Relaxed structures: Li2ScRhO4

In Li2ScRhO4, one Li atom in 8 (site 2 of 2) was replaced by Co or Cd. All runs used one cell of 32 atoms, in which the atoms and the lattice relaxed.

Co substituting for Li (site 2 of 2) in Li2ScRhO4 (P2/m), 1 in 8, spin-polarized, relaxed in PBEsol (VASP):
{"group": "C2/m", "cell": {"a": 11.857, "b": 6.191, "c": 8.318, "beta": 93.3}, "sites": [["Co", "2a", 0, 0, 0], ["Li", "2b", 0, 0.5, 0], ["Li", "4i", 0.249, 0, 0.4988], ["Li", "8j", 0.1281, 0.2599, 0.2532], ["O", "4i", 0.0099, 0.5, 0.7529], ["O", "4i", 0.0125, 0, 0.7579], ["O", "4i", 0.2428, 0.5, 0.7453], ["O", "4i", 0.2436, 0, 0.7454], ["O", "8j", 0.1205, 0.2491, 0.498], ["O", "8j", 0.1286, 0.2549, 0.9976], ["Rh", "8j", 0.1268, 0.2507, 0.7476], ["Sc", "2c", 0, 0, 0.5], ["Sc", "2d", 0, 0.5, 0.5], ["Sc", "4i", 0.2456, 0, 0.9997]]}

Cd substituting for Li (site 2 of 2) in Li2ScRhO4 (P2/m), 1 in 8, spin-polarized, relaxed in PBEsol (VASP):
{"group": "C2/m", "cell": {"a": 12.178, "b": 6.228, "c": 8.429, "beta": 93.53}, "sites": [["Cd", "2a", 0, 0, 0], ["Li", "2b", 0, 0.5, 0], ["Li", "4i", 0.2475, 0, 0.4984], ["Li", "8j", 0.1373, 0.2611, 0.2649], ["O", "4i", 0.0137, 0.5, 0.7513], ["O", "4i", 0.0165, 0, 0.744], ["O", "4i", 0.2426, 0, 0.7464], ["O", "4i", 0.2479, 0.5, 0.7471], ["O", "8j", 0.119, 0.2506, 0.4986], ["O", "8j", 0.134, 0.2565, 0.9965], ["Rh", "8j", 0.1295, 0.2553, 0.7458], ["Sc", "2c", 0, 0, 0.5], ["Sc", "2d", 0, 0.5, 0.5], ["Sc", "4i", 0.2489, 0.5, 0.9994]]}
